Crystal record: Ta2Si5C7 (R3m)

This crystal was built from Ti2Si5C7 (R3m; itself made from SiC by substitution) by replacing Ti by Ta.

We optimised the atoms and lattice with plane-wave r2SCAN in VASP, keeping the symmetry. We then ran HLE17 (VASP) on the result. For comparison we relaxed it with PBEsol (VASP) and the machine-learned potential PET-OMat-S.

Computing times, on virtual CPUs of a shared Intel Xeon server
Method | k-points | One run
r2SCAN (VASP) | 12×12×12 | 4 min on 16 CPUs
PBEsol (VASP) | 12×12×12 | 1.9 min on 8 CPUs
HLE17 (VASP) | 12×12×12 | 3.6 min on 12 CPUs
PET-OMat-S | n/a | under 1 s on 1 CPU
One run is the wall time to compute the 14-atom cell from scratch, at fixed geometry with those k-points, plus any analysis of its bands, orbitals and charges, which differs between methods.

The formation energy's elemental references include diamond-cubic C. HLE17 is the meta-GGA TPSS with its exchange raised by a quarter and its correlation halved, for band gaps. The density of states is a broadened average over interpolated bands, and can be 20% or more from the value at the Fermi level itself.

The crystal is trigonal (R3m). Its primitive cell in extended XYZ format, in Å:
14
Lattice="-1.5772 -2.7317 0 -3.1543 0 0 1.5772 0.9106 -18.6309" pbc="T T T"
C 0 0 -8.549
C 0 0 -14.138
C -1.577 -0.911 -3.021
C -1.577 -0.911 -11.655
C -3.154 -1.821 -0.519
C -3.154 -1.821 -6.073
C -3.154 -1.821 -16.646
Si 0 0 -16.047
Si -1.577 -0.911 -13.528
Si -3.154 -1.821 -2.429
Si -3.154 -1.821 -8.023
Si -3.154 -1.821 -18.55
Ta 0 0 -10.718
Ta -1.577 -0.911 -5.177

At 0 K, PET-OMat-S finds no imaginary vibration in a supercell of 56 atoms.

Formation energy (eV/atom): r2SCAN gives −0.133, PBEsol gives −0.035, PET-OMat-S gives −0.055
Volume per atom (Å³): r2SCAN gives 11.47, PBEsol gives 11.41, PET-OMat-S gives 11.57
Bulk modulus (GPa): PET-OMat-S gives 195
Density of states within 0.4 eV of E_F (states/eV per atom): r2SCAN gives 0.21, PBEsol gives 0.24, HLE17 gives 0.25

It has no band gap in r2SCAN.